Relaxed structures: SnSi7C2

In SnSi7C2, every Sn atom was replaced by Ge or Pb. Each began in the structure of SnSi7C2, and the atoms and the lattice relaxed within its symmetry.

GeSi7C2 (Cm), relaxed in r2SCAN (VASP):
{"group": "Cm", "cell": {"a": 11.739, "b": 3.56, "c": 8.789, "beta": 118.84}, "sites": [["C", "2a", 0.2031, 0, 0.5516], ["C", "2a", 0.4996, 0.5, 0.7374], ["Ge", "2a", 0.3053, 0.5, 0.6736], ["Si", "2a", 0.0311, 0, 0.5373], ["Si", "2a", 0.0733, 0.5, 0.8618], ["Si", "2a", 0.0989, 0.5, 0.1475], ["Si", "2a", 0.1993, 0, 0.3313], ["Si", "2a", 0.2885, 0.5, 0.931], ["Si", "2a", 0.3904, 0, 0.1027], ["Si", "2a", 0.4105, 0, 0.3758]]}

GeSi7C2 (Cm), relaxed in PBEsol (GPAW):
{"group": "Cm", "cell": {"a": 11.725, "b": 3.547, "c": 8.802, "beta": 118.87}, "sites": [["C", "2a", 0.204, 0, 0.5528], ["C", "2a", 0.4996, 0.5, 0.7377], ["Ge", "2a", 0.3056, 0.5, 0.6724], ["Si", "2a", 0.033, 0, 0.54], ["Si", "2a", 0.0715, 0.5, 0.8592], ["Si", "2a", 0.099, 0.5, 0.1456], ["Si", "2a", 0.199, 0, 0.3322], ["Si", "2a", 0.2877, 0.5, 0.9295], ["Si", "2a", 0.3903, 0, 0.1037], ["Si", "2a", 0.4105, 0, 0.3769]]}

PbSi7C2 (Cm), relaxed in PBEsol (GPAW):
{"group": "Cm", "cell": {"a": 12.09, "b": 3.636, "c": 8.94, "beta": 118.38}, "sites": [["C", "2a", 0.0216, 0, 0.7449], ["C", "2a", 0.1826, 0, 0.5232], ["Pb", "2a", 0.3047, 0.5, 0.6736], ["Si", "2a", 0.0273, 0, 0.5325], ["Si", "2a", 0.08, 0.5, 0.863], ["Si", "2a", 0.0954, 0.5, 0.139], ["Si", "2a", 0.1928, 0, 0.3182], ["Si", "2a", 0.2932, 0.5, 0.9571], ["Si", "2a", 0.397, 0, 0.1174], ["Si", "2a", 0.4055, 0, 0.3812]]}

GeSi7C2 (Cm), held on the lattice of SnSi7C2, relaxed in r2SCAN (VASP):
{"group": "Cm", "cell": {"a": 11.985, "b": 3.624, "c": 8.903, "beta": 118.64}, "sites": [["C", "2a", 0.202, 0, 0.5501], ["C", "2a", 0.4999, 0.5, 0.7367], ["Ge", "2a", 0.3051, 0.5, 0.674], ["Si", "2a", 0.03, 0, 0.5356], ["Si", "2a", 0.0747, 0.5, 0.8632], ["Si", "2a", 0.0984, 0.5, 0.149], ["Si", "2a", 0.1996, 0, 0.3309], ["Si", "2a", 0.289, 0.5, 0.9325], ["Si", "2a", 0.3909, 0, 0.1022], ["Si", "2a", 0.4104, 0, 0.3756]]}

GeSi7C2 (Cm), held on the lattice of SnSi7C2, relaxed in PBEsol (GPAW):
{"group": "Cm", "cell": {"a": 11.965, "b": 3.612, "c": 8.903, "beta": 118.67}, "sites": [["C", "2a", 0.203, 0, 0.5515], ["C", "2a", 0.4996, 0.5, 0.7369], ["Ge", "2a", 0.3055, 0.5, 0.6729], ["Si", "2a", 0.0319, 0, 0.5381], ["Si", "2a", 0.0728, 0.5, 0.8605], ["Si", "2a", 0.0985, 0.5, 0.1475], ["Si", "2a", 0.1995, 0, 0.3319], ["Si", "2a", 0.288, 0.5, 0.931], ["Si", "2a", 0.3906, 0, 0.1029], ["Si", "2a", 0.4106, 0, 0.3768]]}
